Relaxed structures: Li5PCl2

One point defect at a time was put into Li5PCl2: Li vacancy (site 1 of 5); Li vacancy (site 3 of 5). The perfect cell has 32 atoms. Its lattice was held, and the atoms relaxed.

Li5PCl2 (P2/m), relaxed in PBE (GPAW):
{"group": "P2/m", "cell": {"a": 7.157, "b": 4.14, "c": 10.056, "beta": 91.24}, "sites": [["Cl", "1a", 0, 0, 0], ["Cl", "1e", 0.5, 0.5, 0], ["Cl", "2n", 0.1647, 0.5, 0.6614], ["Li", "2m", 0.0049, 0, 0.2384], ["Li", "2m", 0.3143, 0, 0.0793], ["Li", "2m", 0.3535, 0, 0.5705], ["Li", "2n", 0.1874, 0.5, 0.4024], ["Li", "2n", 0.4864, 0.5, 0.2502], ["P", "2m", 0.3307, 0, 0.3235]]}

Li5PCl2 (P2/m), relaxed in PBEsol (SIESTA):
{"group": "P2/m", "cell": {"a": 7.13, "b": 4.123, "c": 10.049, "beta": 91.06}, "sites": [["Cl", "1a", 0, 0, 0], ["Cl", "1e", 0.5, 0.5, 0], ["Cl", "2n", 0.1654, 0.5, 0.6601], ["Li", "2m", 0.0013, 0, 0.2387], ["Li", "2m", 0.3148, 0, 0.0773], ["Li", "2m", 0.3513, 0, 0.5708], ["Li", "2n", 0.1862, 0.5, 0.4042], ["Li", "2n", 0.4906, 0.5, 0.2495], ["P", "2m", 0.331, 0, 0.323]]}

A neutral Li vacancy (site 1 of 5) in Li5PCl2 (P2/m), 32-atom cell, relaxed in PBE (GPAW):
31
Lattice="-7.1539 4.1403 -0.2231 7.1539 4.1403 0.2231 0.531 4.1403 -10.0424" pbc="T T T"
Cl 0.467 4.171 -10.026
Cl 0.467 8.25 -10.026
Cl 4.031 6.21 -9.918
Cl 4.001 10.351 -9.882
Li -4.445 8.371 -9.425
Li 2.709 8.191 -9.202
Li 0.43 4.003 -7.662
Li -3.304 6.21 -7.733
Li 0.43 8.418 -7.662
Li 3.954 6.21 -7.434
P -4.443 8.288 -6.915
Cl -0.846 6.21 -6.742
P 2.711 8.273 -6.692
Cl 6.321 6.21 -6.456
Li 1.538 6.21 -6.019
Li -5.416 6.21 -5.926
Li -2.216 4.225 -5.825
Li -2.216 8.196 -5.825
Li -0.952 6.21 -4.195
Li 2.843 4.425 -4.147
Li 2.843 7.996 -4.147
Li 6.029 6.21 -3.811
P -2.123 4.208 -3.362
Cl 1.327 6.21 -3.421
P -2.123 8.213 -3.362
Cl 1.348 2.07 -3.276
Li -3.364 6.21 -2.587
Li 0.136 4.195 -2.368
Li 0.136 8.226 -2.368
Li -2.259 3.818 -0.975
Li 4.895 4.463 -0.752

A neutral Li vacancy (site 1 of 5) in Li5PCl2 (P2/m), 32-atom cell, relaxed in PBEsol (SIESTA):
31
Lattice="-7.1261 4.1226 -0.2332 7.1261 4.1226 0.2332 0.5146 4.1226 -10.0362" pbc="T T T"
Cl 0.414 4.196 -10.002
Cl 0.414 8.172 -10.002
Cl 3.863 10.306 -9.924
Li -4.464 8.353 -9.45
Li 2.663 8.137 -9.217
Li -3.275 6.184 -7.775
Li 0.39 4.017 -7.636
Li 0.39 8.35 -7.636
Li 3.969 6.184 -7.432
P -4.425 8.252 -6.927
Cl -0.841 6.184 -6.757
P 2.701 8.238 -6.694
Cl 6.298 6.184 -6.397
Li 1.546 6.184 -5.976
Li -5.424 6.184 -5.946
Li -2.199 4.203 -5.83
Li -2.199 8.165 -5.83
Li -0.926 6.184 -4.218
Li 2.809 4.355 -4.12
Li 2.809 8.013 -4.12
Li 6.017 6.184 -3.812
P -2.103 4.191 -3.365
Cl 1.336 6.184 -3.418
P -2.103 8.177 -3.365
Cl 1.38 2.061 -3.272
Li -3.341 6.184 -2.597
Li 0.156 4.19 -2.343
Li 0.156 8.178 -2.343
Li -2.298 3.811 -0.968
Li 4.828 4.434 -0.735
Cl 3.544 2.061 0.116

A neutral Li vacancy (site 3 of 5) in Li5PCl2 (P2/m), 32-atom cell, spin-polarized, relaxed in PBE (GPAW):
31
Lattice="-7.1539 4.1403 -0.2231 7.1539 4.1403 0.2231 0.531 4.1403 -10.0424" pbc="T T T"
Cl 0.497 8.281 -10.021
Cl 4.074 6.21 -9.909
Cl 4.074 10.351 -9.909
Cl 7.651 8.281 -9.798
Li -4.46 8.281 -9.489
Li 2.668 8.281 -9.144
Li 0.342 4.14 -7.669
Li -3.184 6.266 -7.627
Li 0.313 8.281 -7.558
Li 3.97 6.155 -7.403
P -4.522 8.281 -7.089
Cl -0.836 6.108 -6.67
P 2.68 8.281 -6.688
Cl 6.318 6.313 -6.447
Li -5.57 6.293 -6.072
Li -2.231 4.14 -5.801
Li 1.584 6.128 -5.849
Li 3.803 4.14 -4.885
Li -1.125 6.294 -4.151
Li 2.692 8.281 -4.198
Li 6.029 6.127 -3.928
Cl -5.857 6.108 -3.553
P -2.219 4.14 -3.311
Cl 1.297 6.313 -3.33
P 4.982 4.14 -2.909
Li -3.508 6.265 -2.594
Li 0.148 4.14 -2.442
Li 3.646 6.156 -2.371
Li 0.119 8.281 -2.33
Li -2.206 4.14 -0.855
Li 4.922 4.14 -0.509

A neutral Li vacancy (site 3 of 5) in Li5PCl2 (P2/m), 32-atom cell, spin-polarized, relaxed in PBEsol (SIESTA):
31
Lattice="-7.1261 4.1226 -0.2332 7.1261 4.1226 0.2332 0.5146 4.1226 -10.0362" pbc="T T T"
Cl 0.481 8.245 -10.016
Cl 4.043 6.184 -9.898
Cl 4.043 10.307 -9.898
Cl 7.607 8.245 -9.782
Li -4.45 8.245 -9.51
Li 2.65 8.245 -9.152
Li 0.315 4.123 -7.665
Li -3.155 6.242 -7.63
Li 0.269 8.245 -7.542
Li 3.971 6.125 -7.397
P -4.507 8.245 -7.102
Cl -0.841 6.081 -6.658
P 2.664 8.245 -6.685
Cl 6.285 6.287 -6.425
Li -5.556 6.279 -6.06
Li -2.214 4.123 -5.802
Li 1.571 6.089 -5.827
Li 3.782 4.123 -4.877
Li -1.126 6.28 -4.167
Li 2.659 8.245 -4.192
Li 6 6.088 -3.934
Cl -5.841 6.081 -3.57
P -2.219 4.123 -3.308
Cl 1.285 6.287 -3.337
P 4.952 4.123 -2.889
Li -3.526 6.242 -2.593
Li 0.176 4.123 -2.451
Li 3.6 6.126 -2.36
Li 0.13 8.245 -2.328
Li -2.204 4.123 -0.84
Li 4.896 4.123 -0.481
